Relaxed structures: MgCdZn3O5

In MgCdZn3O5, one Cd atom in 4 was replaced by Al, Ga or Sn. All runs used one cell of 40 atoms, in which the atoms and the lattice relaxed.

MgCdZn3O5 (R3m), relaxed in PBE (VASP):
{"group": "R3m", "cell": {"a": 3.324, "c": 41.306}, "sites": [["Cd", "3a", 0, 0, 0.6019], ["Mg", "3a", 0, 0, 0.0038], ["O", "3a", 0, 0, 0.0519], ["O", "3a", 0, 0, 0.2437], ["O", "3a", 0, 0, 0.4497], ["O", "3a", 0, 0, 0.656], ["O", "3a", 0, 0, 0.847], ["Zn", "3a", 0, 0, 0.196], ["Zn", "3a", 0, 0, 0.4014], ["Zn", "3a", 0, 0, 0.7987]]}

Al substituting for Cd in MgCdZn3O5 (R3m), 1 in 4, relaxed in PBE (VASP):
{"group": "R3m", "cell": {"a": 6.641, "c": 40.617}, "sites": [["Al", "3a", 0, 0, 0.901], ["Cd", "9b", 0.1681, 0.3362, 0.2319], ["Mg", "3a", 0, 0, 0.4956], ["Mg", "9b", 0.0014, 0.5007, 0.4985], ["O", "3a", 0, 0, 0.0516], ["O", "3a", 0, 0, 0.2562], ["O", "3a", 0, 0, 0.4469], ["O", "3a", 0, 0, 0.6481], ["O", "3a", 0, 0, 0.8553], ["O", "9b", 0.0024, 0.5012, 0.6522], ["O", "9b", 0.0059, 0.5029, 0.4498], ["O", "9b", 0.1677, 0.3354, 0.1772], ["O", "9b", 0.1685, 0.3369, 0.3826], ["O", "9b", 0.1909, 0.3819, 0.5852], ["Zn", "3a", 0, 0, 0.101], ["Zn", "3a", 0, 0, 0.3047], ["Zn", "3a", 0, 0, 0.699], ["Zn", "9b", 0.0023, 0.5012, 0.7017], ["Zn", "9b", 0.1677, 0.3353, 0.4319], ["Zn", "9b", 0.1702, 0.3405, 0.6358]]}

Ga substituting for Cd in MgCdZn3O5 (R3m), 1 in 4, relaxed in PBE (VASP):
{"group": "R3m", "cell": {"a": 6.647, "c": 40.838}, "sites": [["Cd", "9b", 0.1669, 0.3337, 0.7313], ["Ga", "3a", 0, 0, 0.4009], ["Mg", "3a", 0, 0, 0.9955], ["Mg", "9b", 0.0006, 0.5003, 0.9978], ["O", "3a", 0, 0, 0.1494], ["O", "3a", 0, 0, 0.3527], ["O", "3a", 0, 0, 0.5513], ["O", "3a", 0, 0, 0.7563], ["O", "3a", 0, 0, 0.9471], ["O", "9b", 0.0016, 0.5008, 0.1525], ["O", "9b", 0.0048, 0.5024, 0.9493], ["O", "9b", 0.1675, 0.335, 0.677], ["O", "9b", 0.1681, 0.3361, 0.8828], ["O", "9b", 0.1845, 0.3689, 0.0864], ["Zn", "3a", 0, 0, 0.1997], ["Zn", "3a", 0, 0, 0.6004], ["Zn", "3a", 0, 0, 0.8045], ["Zn", "9b", 0.0017, 0.5008, 0.2018], ["Zn", "9b", 0.1674, 0.3348, 0.9319], ["Zn", "9b", 0.1694, 0.3389, 0.1367]]}

Sn substituting for Cd in MgCdZn3O5 (R3m), 1 in 4, relaxed in PBE (VASP):
{"group": "R3m", "cell": {"a": 6.633, "c": 41.665}, "sites": [["Cd", "9b", 0.0006, 0.5003, 0.6027], ["Mg", "3a", 0, 0, 0.0042], ["Mg", "9b", 0.0001, 0.5, 0.0047], ["O", "3a", 0, 0, 0.052], ["O", "3a", 0, 0, 0.2441], ["O", "3a", 0, 0, 0.4502], ["O", "3a", 0, 0, 0.6585], ["O", "3a", 0, 0, 0.8465], ["O", "9b", 0.0018, 0.5009, 0.8466], ["O", "9b", 0.002, 0.501, 0.0525], ["O", "9b", 0.0114, 0.5057, 0.2429], ["O", "9b", 0.1667, 0.3334, 0.7829], ["O", "9b", 0.1667, 0.3334, 0.9896], ["Sn", "3a", 0, 0, 0.6], ["Zn", "3a", 0, 0, 0.1965], ["Zn", "3a", 0, 0, 0.4021], ["Zn", "3a", 0, 0, 0.798], ["Zn", "9b", 0.0002, 0.5001, 0.1944], ["Zn", "9b", 0.0003, 0.5002, 0.4014], ["Zn", "9b", 0.0012, 0.5006, 0.7983]]}
